Relaxed structures: In2Ga2Se3Te

In In2Ga2Se3Te, every In atom was replaced by Li, Au or Tl. Each began in the structure of In2Ga2Se3Te, and the atoms and the lattice relaxed within its symmetry.

In2Ga2Se3Te (P3m1), relaxed in PBE+D3(BJ) (GPAW):
{"group": "P3m1", "cell": {"a": 3.97, "c": 16.368}, "sites": [["Ga", "1b", "1/3", "2/3", 0.421], ["Ga", "1b", "1/3", "2/3", 0.5713], ["In", "1c", "2/3", "1/3", 0.0922], ["In", "1c", "2/3", "1/3", 0.9231], ["Se", "1a", 0, 0, 0.1728], ["Se", "1c", "2/3", "1/3", 0.3547], ["Se", "1c", "2/3", "1/3", 0.6382], ["Te", "1a", 0, 0, 0.8266]]}

Li2Ga2Se3Te (P3m1), relaxed in PBE+D3(BJ) (GPAW):
{"group": "P3m1", "cell": {"a": 3.931, "c": 13.747}, "sites": [["Ga", "1b", "1/3", "2/3", 0.4055], ["Ga", "1b", "1/3", "2/3", 0.5867], ["Li", "1c", "2/3", "1/3", 0.1393], ["Li", "1c", "2/3", "1/3", 0.961], ["Se", "1a", 0, 0, 0.0581], ["Se", "1c", "2/3", "1/3", 0.3222], ["Se", "1c", "2/3", "1/3", 0.668], ["Te", "1a", 0, 0, 0.859]]}

Au2Ga2Se3Te (P3m1), unstable to distortion according to a learned potential, relaxed in PBE+D3(BJ) (GPAW) (doubtful):
{"group": "P3m1", "cell": {"a": 4.016, "c": 15.329}, "sites": [["Au", "1c", "2/3", "1/3", 0.103], ["Au", "1c", "2/3", "1/3", 0.9224], ["Ga", "1b", "1/3", "2/3", 0.415], ["Ga", "1b", "1/3", "2/3", 0.5759], ["Se", "1a", 0, 0, 0.1513], ["Se", "1c", "2/3", "1/3", 0.346], ["Se", "1c", "2/3", "1/3", 0.646], ["Te", "1a", 0, 0, 0.8405]]}

Tl2Ga2Se3Te (P3m1), relaxed in PBE+D3(BJ) (GPAW):
{"group": "P3m1", "cell": {"a": 4.015, "c": 16.341}, "sites": [["Ga", "1b", "1/3", "2/3", 0.4207], ["Ga", "1b", "1/3", "2/3", 0.5715], ["Se", "1a", 0, 0, 0.1797], ["Se", "1c", "2/3", "1/3", 0.3559], ["Se", "1c", "2/3", "1/3", 0.6373], ["Te", "1a", 0, 0, 0.8197], ["Tl", "1c", "2/3", "1/3", 0.0942], ["Tl", "1c", "2/3", "1/3", 0.921]]}

Li2Ga2Se3Te (P3m1), held on the lattice of In2Ga2Se3Te, relaxed in PBE+D3(BJ) (GPAW):
{"group": "P3m1", "cell": {"a": 3.972, "c": 16.363}, "sites": [["Ga", "1b", "1/3", "2/3", 0.3804], ["Ga", "1b", "1/3", "2/3", 0.5327], ["Li", "1c", "2/3", "1/3", 0.0046], ["Li", "1c", "2/3", "1/3", 0.1567], ["Se", "1a", 0, 0, 0.0889], ["Se", "1c", "2/3", "1/3", 0.3128], ["Se", "1c", "2/3", "1/3", 0.5989], ["Te", "1a", 0, 0, 0.9249]]}
